Relaxed structures: K2CuIrH6

Films of K2CuIrH6 with (11-20) faces were cut to different thicknesses. Each has the bulk's composition, and bare surfaces. Indices refer to the conventional cell of the ordered crystal (P-3m1). The in-plane lattice was held at the bulk's, and all atoms relaxed.

K2CuIrH6 (P-3m1), relaxed in PBEsol (VASP):
{"group": "P-3m1", "cell": {"a": 5.65, "c": 4.929}, "sites": [["Cu", "1b", 0, 0, 0.5], ["H", "6i", 0.1379, 0.2758, 0.7928], ["Ir", "1a", 0, 0, 0], ["K", "2d", "1/3", "2/3", 0.2343]]}

K2CuIrH6 (P-3m1), relaxed in LDA (our DFT code):
{"group": "P-3m1", "cell": {"a": 5.52, "c": 4.871}, "sites": [["Cu", "1b", 0, 0, 0.5], ["H", "6i", 0.1402, 0.2804, 0.7902], ["Ir", "1a", 0, 0, 0], ["K", "2d", "1/3", "2/3", 0.2406]]}

K2CuIrH6 (P-3m1), relaxed in r2SCAN+D3(BJ) (our DFT code):
{"group": "P-3m1", "cell": {"a": 5.594, "c": 4.921}, "sites": [["Cu", "1b", 0, 0, 0.5], ["H", "6i", 0.1394, 0.2787, 0.7951], ["Ir", "1a", 0, 0, 0], ["K", "2d", "1/3", "2/3", 0.2444]]}

The (11-20) surface of K2CuIrH6 (P-3m1), 5.6 Å film, relaxed in HSE06 (our DFT code):
20
Lattice="4.9938 0 0 0 9.9303 0 0 0 18.1533" pbc="T T F"
H 4.014 4.38 6.736
H 0.979 5.55 6.736
Cu 2.497 4.965 7.445
K 3.702 1.905 7.728
K 1.292 8.025 7.728
H 0.908 3.556 7.92
H 4.086 6.374 7.92
Ir 0 4.965 7.997
H 1.003 0.619 8.966
H 3.991 9.311 8.966
H 3.991 4.346 9.187
H 1.003 5.584 9.187
Ir 0 0 10.157
H 4.086 1.409 10.233
H 0.908 8.522 10.233
K 1.292 3.06 10.425
K 3.702 6.87 10.425
Cu 2.497 0 10.708
H 0.979 0.585 11.417
H 4.014 9.345 11.417

The (11-20) surface of K2CuIrH6 (P-3m1), 5.6 Å film, relaxed in PBEsol (VASP):
20
Lattice="4.9291 0 0 0 9.786 0 0 0 18.1533" pbc="T T F"
H 3.934 4.324 6.753
H 0.995 5.462 6.753
Cu 2.465 4.893 7.569
K 3.627 1.868 7.72
K 1.303 7.918 7.72
H 0.959 3.508 7.918
H 3.97 6.278 7.918
Ir 0 4.893 8.019
H 1.009 0.644 8.949
H 3.92 9.142 8.949
H 3.92 4.249 9.204
H 1.009 5.537 9.204
Ir 0 0 10.134
H 3.97 1.385 10.235
H 0.959 8.401 10.235
K 1.303 3.025 10.433
K 3.627 6.761 10.433
Cu 2.465 0 10.584
H 0.995 0.569 11.4
H 3.934 9.217 11.4

The (11-20) surface of K2CuIrH6 (P-3m1), 5.6 Å film, relaxed in r2SCAN (our DFT code):
20
Lattice="4.946 0 0 0 9.8379 0 0 0 18.1533" pbc="T T F"
H 3.947 4.344 6.737
H 0.999 5.494 6.737
Cu 2.473 4.919 7.455
K 3.606 1.88 7.723
K 1.34 7.958 7.723
H 0.912 3.51 7.926
H 4.034 6.327 7.926
Ir 0 4.919 8.005
H 1.003 0.62 8.961
H 3.943 9.218 8.961
H 3.943 4.299 9.192
H 1.003 5.539 9.192
Ir 0 0 10.149
H 4.034 1.409 10.227
H 0.912 8.429 10.227
K 1.34 3.039 10.43
K 3.606 6.799 10.43
Cu 2.473 0 10.698
H 0.999 0.575 11.416
H 3.947 9.263 11.416

The (11-20) surface of K2CuIrH6 (P-3m1), 5.6 Å film, relaxed in LDA (our DFT code):
20
Lattice="4.8709 0 0 0 9.5606 0 0 0 18.1533" pbc="T T F"
H 3.879 4.213 6.77
H 0.992 5.347 6.77
Cu 2.435 4.78 7.592
K 3.55 1.813 7.752
K 1.32 7.747 7.752
H 0.967 3.409 7.923
H 3.904 6.152 7.923
Ir 0 4.78 8.027
H 1.007 0.649 8.95
H 3.864 8.912 8.95
H 3.864 4.132 9.203
H 1.007 5.429 9.203
Ir 0 0 10.127
H 3.904 1.372 10.23
H 0.967 8.189 10.23
K 1.32 2.967 10.401
K 3.55 6.594 10.401
Cu 2.435 0 10.561
H 0.992 0.567 11.383
H 3.879 8.994 11.383

The (11-20) surface of K2CuIrH6 (P-3m1), 5.6 Å film, relaxed in r2SCAN+D3(BJ) (our DFT code):
20
Lattice="4.9203 0 0 0 9.6895 0 0 0 18.1533" pbc="T T F"
H 3.933 4.261 6.712
H 0.987 5.428 6.712
Cu 2.46 4.845 7.412
K 3.565 1.826 7.73
K 1.356 7.864 7.73
H 0.92 3.441 7.909
H 4.001 6.248 7.909
Ir 0 4.845 7.984
H 0.995 0.627 8.98
H 3.926 9.063 8.98
H 3.926 4.218 9.173
H 0.995 5.471 9.173
Ir 0 0 10.17
H 4.001 1.403 10.244
H 0.92 8.286 10.244
K 1.356 3.019 10.423
K 3.565 6.67 10.423
Cu 2.46 0 10.741
H 0.987 0.583 11.441
H 3.933 9.106 11.441

The (11-20) surface of K2CuIrH6 (P-3m1), 8.4 Å film, relaxed in HSE06 (our DFT code):
30
Lattice="4.9938 0 0 0 9.9303 0 0 0 20.9697" pbc="T T F"
H 4.019 4.338 6.49
H 0.975 5.592 6.49
Cu 2.497 4.965 7.133
H 0.945 3.572 7.721
Ir 0 4.965 7.746
H 4.049 6.359 7.721
K 3.744 1.971 7.813
K 1.25 7.96 7.813
H 4.006 4.339 8.928
H 0.988 5.591 8.928
H 1.024 0.628 9.301
H 3.97 9.302 9.301
Ir 0 0 10.485
Cu 2.497 0 10.485
H 4.087 1.41 10.485
K 1.233 3.43 10.485
K 3.761 6.501 10.485
H 0.907 8.521 10.485
H 1.024 0.628 11.669
H 3.97 9.302 11.669
H 4.006 4.339 12.041
H 0.988 5.591 12.041
K 3.744 1.971 13.157
H 0.945 3.572 13.248
Ir 0 4.965 13.224
H 4.049 6.359 13.248
K 1.25 7.96 13.157
Cu 2.497 4.965 13.836
H 4.019 4.338 14.48
H 0.975 5.592 14.48

The (11-20) surface of K2CuIrH6 (P-3m1), 8.4 Å film, relaxed in PBEsol (VASP):
30
Lattice="4.9291 0 0 0 9.786 0 0 0 20.9697" pbc="T T F"
H 3.943 4.274 6.527
H 0.986 5.512 6.527
Cu 2.465 4.893 7.278
H 1.013 3.535 7.736
H 3.916 6.251 7.736
K 3.692 1.92 7.819
Ir 0 4.893 7.789
K 1.237 7.866 7.819
H 3.949 4.243 8.979
H 0.98 5.543 8.979
H 1.052 0.628 9.311
H 3.877 9.158 9.311
Ir 0 0 10.485
Cu 2.465 0 10.485
H 3.998 1.405 10.485
K 1.279 3.369 10.485
K 3.651 6.417 10.485
H 0.931 8.381 10.485
H 1.052 0.628 11.659
H 3.877 9.158 11.659
H 3.949 4.243 11.99
H 0.98 5.543 11.99
K 3.692 1.92 13.151
H 1.013 3.535 13.234
Ir 0 4.893 13.18
H 3.916 6.251 13.234
K 1.237 7.866 13.151
Cu 2.465 4.893 13.691
H 3.943 4.274 14.442
H 0.986 5.512 14.442

The (11-20) surface of K2CuIrH6 (P-3m1), 8.4 Å film, relaxed in r2SCAN (our DFT code):
30
Lattice="4.946 0 0 0 9.8379 0 0 0 20.9697" pbc="T T F"
H 3.953 4.298 6.511
H 0.993 5.54 6.511
Cu 2.473 4.919 7.172
H 0.959 3.532 7.741
H 3.987 6.306 7.741
K 3.655 1.937 7.814
Ir 0 4.919 7.773
K 1.291 7.901 7.814
H 3.964 4.289 8.956
H 0.982 5.549 8.956
H 1.057 0.606 9.311
H 3.889 9.231 9.311
Ir 0 0 10.485
Cu 2.473 0 10.485
H 4.059 1.425 10.485
K 1.282 3.385 10.485
K 3.664 6.453 10.485
H 0.887 8.413 10.485
H 1.057 0.606 11.658
H 3.889 9.231 11.658
H 3.964 4.289 12.013
H 0.982 5.549 12.013
K 3.655 1.937 13.155
H 0.959 3.532 13.228
Ir 0 4.919 13.196
H 3.987 6.306 13.228
K 1.291 7.901 13.155
Cu 2.473 4.919 13.798
H 3.953 4.298 14.459
H 0.993 5.54 14.459

The (11-20) surface of K2CuIrH6 (P-3m1), 8.4 Å film, relaxed in LDA (our DFT code):
30
Lattice="4.8709 0 0 0 9.5606 0 0 0 20.9697" pbc="T T F"
H 3.888 4.166 6.598
H 0.983 5.395 6.598
Cu 2.435 4.78 7.355
H 1.019 3.436 7.798
H 3.852 6.125 7.798
K 3.621 1.862 7.879
Ir 0 4.78 7.853
K 1.25 7.698 7.879
H 3.9 4.131 9.041
H 0.971 5.43 9.041
H 1.065 0.607 9.321
H 3.806 8.954 9.321
Ir 0 0 10.485
Cu 2.435 0 10.485
H 3.982 1.421 10.485
K 1.302 3.283 10.485
K 3.569 6.277 10.485
H 0.889 8.14 10.485
H 1.065 0.607 11.648
H 3.806 8.954 11.648
H 3.9 4.131 11.929
H 0.971 5.43 11.929
K 3.621 1.862 13.09
Ir 0 4.78 13.116
K 1.25 7.698 13.09
H 1.019 3.436 13.172
H 3.852 6.125 13.172
Cu 2.435 4.78 13.615
H 3.888 4.166 14.372
H 0.983 5.395 14.372

The (11-20) surface of K2CuIrH6 (P-3m1), 8.4 Å film, relaxed in r2SCAN+D3(BJ) (our DFT code):
30
Lattice="4.9203 0 0 0 9.6895 0 0 0 20.9697" pbc="T T F"
H 3.935 4.223 6.521
H 0.985 5.467 6.521
Cu 2.46 4.845 7.178
K 3.613 1.883 7.821
H 0.955 3.456 7.759
Ir 0 4.845 7.788
H 3.965 6.233 7.759
K 1.308 7.806 7.821
H 3.943 4.214 8.973
H 0.977 5.475 8.973
H 1.052 0.609 9.31
H 3.868 9.081 9.31
Ir 0 0 10.485
Cu 2.46 0 10.485
H 4.039 1.426 10.485
K 1.303 3.331 10.485
K 3.617 6.358 10.485
H 0.882 8.264 10.485
H 1.052 0.609 11.659
H 3.868 9.081 11.659
H 3.943 4.214 11.997
H 0.977 5.475 11.997
K 3.613 1.883 13.149
K 1.308 7.806 13.149
H 0.955 3.456 13.211
Ir 0 4.845 13.182
H 3.965 6.233 13.211
Cu 2.46 4.845 13.791
H 3.935 4.223 14.449
H 0.985 5.467 14.449

The (11-20) surface of K2CuIrH6 (P-3m1), 11.3 Å film, relaxed in HSE06 (our DFT code):
40
Lattice="4.9938 0 0 0 9.9303 0 0 0 23.786" pbc="T T F"
H 4.014 4.365 6.54
H 0.98 5.566 6.54
Cu 2.497 4.965 7.212
K 3.666 1.965 7.738
K 1.327 7.965 7.738
H 0.906 3.549 7.773
Ir 0 4.965 7.801
H 4.087 6.382 7.773
H 3.984 4.354 8.977
H 1.01 5.576 8.977
H 0.973 0.656 9.084
H 4.021 9.275 9.084
Ir 0 0 10.268
H 4.028 1.371 10.306
H 0.966 8.559 10.306
K 1.126 3.346 10.5
K 3.867 6.584 10.5
Cu 2.497 0 10.564
H 1.012 0.665 11.467
H 3.982 9.266 11.467
H 3.982 4.3 12.319
H 1.012 5.63 12.319
Cu 2.497 4.965 13.222
K 3.867 1.619 13.286
K 1.126 8.311 13.286
H 0.966 3.594 13.48
Ir 0 4.965 13.518
H 4.028 6.337 13.48
H 4.021 4.309 14.702
H 0.973 5.621 14.702
H 1.01 0.611 14.809
H 3.984 9.319 14.809
Ir 0 0 15.985
H 4.087 1.416 16.013
K 1.327 3 16.048
K 3.666 6.93 16.048
H 0.906 8.514 16.013
Cu 2.497 0 16.574
H 0.98 0.6 17.246
H 4.014 9.33 17.246

The (11-20) surface of K2CuIrH6 (P-3m1), 11.3 Å film, relaxed in PBEsol (VASP):
40
Lattice="4.9291 0 0 0 9.786 0 0 0 23.786" pbc="T T F"
H 3.934 4.307 6.589
H 0.995 5.479 6.589
Cu 2.465 4.893 7.372
K 3.612 1.917 7.761
H 0.963 3.504 7.803
H 3.966 6.282 7.803
K 1.317 7.869 7.761
Ir 0 4.893 7.855
H 3.915 4.259 9.032
H 1.014 5.527 9.032
H 0.98 0.678 9.108
H 3.949 9.108 9.108
Ir 0 0 10.287
H 3.91 1.347 10.334
H 1.019 8.439 10.334
K 1.166 3.297 10.524
K 3.763 6.489 10.524
Cu 2.465 0 10.553
H 1.027 0.671 11.483
H 3.902 9.115 11.483
H 3.902 4.222 12.303
H 1.027 5.564 12.303
Cu 2.465 4.893 13.233
K 3.763 1.596 13.262
K 1.166 8.19 13.262
H 1.019 3.546 13.452
Ir 0 4.893 13.499
H 3.91 6.24 13.452
H 3.949 4.215 14.678
H 0.98 5.571 14.678
H 1.014 0.634 14.754
H 3.915 9.152 14.754
Ir 0 0 15.931
H 3.966 1.389 15.983
K 1.317 2.976 16.025
K 3.612 6.81 16.025
H 0.963 8.397 15.983
Cu 2.465 0 16.414
H 0.995 0.586 17.197
H 3.934 9.2 17.197

The (11-20) surface of K2CuIrH6 (P-3m1), 11.3 Å film, relaxed in r2SCAN (our DFT code):
40
Lattice="4.946 0 0 0 9.8379 0 0 0 23.786" pbc="T T F"
H 3.947 4.328 6.549
H 0.999 5.51 6.549
Cu 2.473 4.919 7.232
K 3.563 1.935 7.747
K 1.383 7.903 7.747
H 0.906 3.501 7.785
Ir 0 4.919 7.817
H 4.04 6.337 7.785
H 3.935 4.309 8.992
H 1.01 5.529 8.992
H 0.966 0.66 9.089
H 3.979 9.178 9.089
Ir 0 0 10.27
H 3.953 1.358 10.311
H 0.993 8.48 10.311
K 1.162 3.308 10.503
K 3.784 6.53 10.503
Cu 2.473 0 10.644
H 1.029 0.666 11.478
H 3.917 9.172 11.478
H 3.917 4.253 12.308
H 1.029 5.585 12.308
Cu 2.473 4.919 13.142
K 3.784 1.611 13.283
K 1.162 8.227 13.283
H 0.993 3.561 13.475
Ir 0 4.919 13.516
H 3.953 6.277 13.475
H 3.979 4.259 14.697
H 0.966 5.579 14.697
H 1.01 0.61 14.794
H 3.935 9.228 14.794
Ir 0 0 15.969
H 4.04 1.418 16.001
K 1.383 2.984 16.039
K 3.563 6.854 16.039
H 0.906 8.42 16.001
Cu 2.473 0 16.554
H 0.999 0.591 17.237
H 3.947 9.247 17.237

The (11-20) surface of K2CuIrH6 (P-3m1), 11.3 Å film, relaxed in LDA (our DFT code):
40
Lattice="4.8709 0 0 0 9.5606 0 0 0 23.786" pbc="T T F"
H 3.88 4.194 6.684
H 0.991 5.366 6.684
Cu 2.435 4.78 7.473
K 3.541 1.859 7.858
H 0.976 3.409 7.887
Ir 0 4.78 7.942
H 3.895 6.152 7.887
K 1.33 7.702 7.858
H 3.867 4.142 9.115
H 1.004 5.419 9.115
H 0.982 0.676 9.168
H 3.889 8.884 9.168
Ir 0 0 10.336
H 3.851 1.338 10.385
H 1.02 8.222 10.385
Cu 2.435 0 10.604
K 1.184 3.218 10.554
K 3.687 6.343 10.554
H 1.024 0.666 11.528
H 3.847 8.894 11.528
H 3.847 4.114 12.258
H 1.024 5.446 12.258
K 3.687 1.563 13.232
Cu 2.435 4.78 13.182
K 1.184 7.998 13.232
H 1.02 3.442 13.401
Ir 0 4.78 13.45
H 3.851 6.119 13.401
H 3.889 4.104 14.618
H 0.982 5.457 14.618
H 1.004 0.638 14.671
H 3.867 8.922 14.671
Ir 0 0 15.844
H 3.895 1.372 15.899
K 1.33 2.922 15.928
K 3.541 6.639 15.928
H 0.976 8.189 15.899
Cu 2.435 0 16.313
H 0.991 0.586 17.102
H 3.88 8.975 17.102

The (11-20) surface of K2CuIrH6 (P-3m1), 11.3 Å film, relaxed in r2SCAN+D3(BJ) (our DFT code):
40
Lattice="4.9203 0 0 0 9.6895 0 0 0 23.786" pbc="T T F"
H 3.93 4.248 6.567
H 0.99 5.441 6.567
Cu 2.46 4.845 7.245
K 3.522 1.88 7.778
H 0.909 3.43 7.808
Ir 0 4.845 7.839
H 4.012 6.26 7.808
K 1.398 7.81 7.778
H 3.917 4.23 9.017
H 1.004 5.459 9.017
H 0.963 0.663 9.118
H 3.957 9.027 9.118
Ir 0 0 10.299
H 3.927 1.356 10.341
H 0.994 8.333 10.341
K 1.184 3.258 10.508
K 3.736 6.431 10.508
Cu 2.46 0 10.684
H 1.021 0.669 11.51
H 3.899 9.021 11.51
H 3.899 4.176 12.276
H 1.021 5.514 12.276
Cu 2.46 4.845 13.102
K 3.736 1.587 13.278
K 1.184 8.103 13.278
H 0.994 3.488 13.445
H 3.927 6.201 13.445
Ir 0 4.845 13.487
H 3.957 4.182 14.668
H 0.963 5.508 14.668
H 1.004 0.615 14.769
H 3.917 9.075 14.769
Ir 0 0 15.947
H 4.012 1.415 15.978
K 1.398 2.965 16.008
K 3.522 6.725 16.008
H 0.909 8.274 15.978
Cu 2.46 0 16.541
H 0.99 0.596 17.219
H 3.93 9.093 17.219
